Tetragonal CaS2 from first principles

This crystal was modelled from BaS2 (I4/mcm) by replacing Ba by Ca.

r2SCAN: meta-GGA DFT (VASP), gave the structure
HSE06: hybrid DFT (Quantum ESPRESSO), at the r2SCAN geometry

Computing times, on virtual CPUs of a shared Intel Xeon server
Method | k-points | One run
r2SCAN (VASP) | 5×5×5 | not given
GLLB-SC (GPAW) | 5×5×5 | 98 s on 2 CPUs
HSE06 (Quantum ESPRESSO) | 3×3×3 | not given
DD-PBE0 (VASP) | 3×3×3 | not given
HSE06+BSE (VASP) | 7×7×7 | not given
One run is the wall time to compute the 6-atom cell from scratch, at fixed geometry with those k-points, plus any analysis of its bands, orbitals and charges, which differs between methods. One run of DD-PBE0 (VASP) leaves out the run for its permittivity. The time of a method with +BSE in its name includes its semilocal bands and screening, but not the run whose gap it borrows.

The HSE06 k-mesh misses a band edge, which was reached by a step of 0.27 eV along the r2SCAN bands. The formation energy's elemental references include the S8 molecule. A mobility here is the drift mobility that phonons alone allow, with no impurities, defects or alloy disorder; a Hall mobility can be 0.6 to 2 times that. It is from the Boltzmann equation at the r2SCAN geometry, with bands fitted to a separate HSE06 run and spin–orbit coupling added. The phonons and couplings are PBEsol's, as the program for them takes no meta-GGA. The phonons are adjusted to match the speeds of sound and zone-centre vibrations of r2SCAN (VASP), and PBEsol's permittivity is lowered by a rule tuned to measured ones. In tests with r2SCAN the mobility was 0.7 to 1.2 times the highest measured one for the purest crystals (Si, Ge, GaAs and InP). Across 33 crystals this ratio was typically 1.3, as it was with PBEsol, and between 0.8 and 5 in four cases out of five. A change of under about 10% can be numerical.

The crystal is tetragonal, I4/mcm (No. 140), with a = 5.916 Å, c = 7.203 Å. Its sites are S 8h (0.125, 0.375, 0); Ca 4a (0, 0, 1/4).

At 0 K, r2SCAN finds no imaginary vibration at the zone centre.

Property | Method and value
Band gap (eV) | r2SCAN gives 1.51, HSE06 gives 2.18
Formation energy (eV/atom) | r2SCAN gives −1.587
Volume per atom (Å³) | r2SCAN gives 21.01
Electron mobility at 300 K (mean over directions), in cm²/(V s) | r2SCAN gives 26.4

In r2SCAN the gap is indirect; the valence edge is mainly S p; the conduction edge is mainly S p, Ca d and S s. Local-orbital LDA in the program SIESTA disagrees on the band gap, giving 0.82 eV. PBEsol in the program Quantum ESPRESSO disagrees on the band gap, giving 0.93 eV. Excitons were added by the Bethe-Salpeter equation (HSE06+BSE, in VASP), on r2SCAN bands moved rigidly to the gap of HSE06. The equation's k-mesh and limited bands can put its refractive index 5% off, or 10% near the absorption edge. HSE06's gap is often 1 to 3 eV too narrow in a wide-gap crystal, and about 1 eV in a thin film, which puts the excitons too low by as much, and an index up to 15% too high. In HSE06+BSE, the mean refractive index at 589 nm is 2.59.